Computed properties of MgPb3Se3Te (Pmm2)

The starting structure is that of PbSe (Fm-3m), with 1/4 of the Pb replaced by Mg and 1/4 of the Se replaced by Te in one ordered arrangement.

We optimised the atoms and lattice with plane-wave r2SCAN in VASP, keeping the symmetry. We then ran the hybrid HSE06 (VASP) on the result. For comparison we relaxed it with PBEsol (VASP).

Computing times, on virtual CPUs of a shared Intel Xeon server
Method | k-points | One run
r2SCAN (VASP) | 10×7×5 | 6.3 min on 2 CPUs
PBEsol (VASP) | 10×7×5 | 4.5 min on 1 CPU
SCAN (VASP) | 10×7×5 | 3.4 min on 6 CPUs
B1WC (VASP) | 5×4×3 | 5.2 min on 16 CPUs
HSE06 (VASP) | 10×6×6 | 52 min on 16 CPUs
One run is the wall time to compute the 8-atom cell from scratch, at fixed geometry with those k-points, plus any analysis of its bands, orbitals and charges, which differs between methods. HSE06 (VASP) takes its exact exchange from every second k-point along each axis.

A machine-learned potential finds that this structure, once disturbed, distorts and gains at least 10 meV per atom. Spin-orbit coupling is left out of the properties listed below, though the crystal holds Pb and Te. Optical values are for the mean permittivity over polarisations, from direct transitions, broadened by 0.1 eV or more, and lack excitons, local fields and phonons. They have a k-mesh of their own (14×10×8), which can leave them a few per cent off. For HSE06 they come from the transitions of r2SCAN, all moved by the difference between the direct gaps, which can jump by a few tenths of an eV where that gap changes its k-point or its bands. The onset of absorption is not the band gap. In tests on known crystals, it was typically 23% too low in PBEsol and 8% too low in r2SCAN, but 9% too high with the hybrid HSE06.

Property | Method and value
Band gap (eV) | r2SCAN gives 0.48, HSE06 gives 0.62, PBEsol gives 0.04
Formation energy (eV/atom) | r2SCAN gives −0.754, PBEsol gives −0.611
Volume per atom (Å³) | r2SCAN gives 28.81, PBEsol gives 27.87
Onset of strong absorption (10 per μm), in eV | r2SCAN gives 1.70, HSE06 gives 1.81, PBEsol gives 1.34

In r2SCAN the valence edge is mainly Se p and Pb s; the conduction edge is mainly Pb p and Se s.

At 0 K, the machine-learned potential MACE-MPA-0 finds it unstable, with imaginary vibration at the zone centre (down to 130i cm⁻¹).

{"space_group": "Pmm2 (No. 25)", "abc_angstrom": [4.272, 6.21, 8.688], "angles": [90, 90, 90], "sites": [["Mg", "1d", 0.5, 0.5, 0.7706], ["Se", "1c", 0.5, 0, 0.2483], ["Se", "1b", 0, 0.5, 0.9695], ["Se", "1c", 0.5, 0, 0.751], ["Te", "1b", 0, 0.5, 0.5246], ["Pb", "1a", 0, 0, 0.9911], ["Pb", "1a", 0, 0, 0.5013], ["Pb", "1d", 0.5, 0.5, 0.2436]]}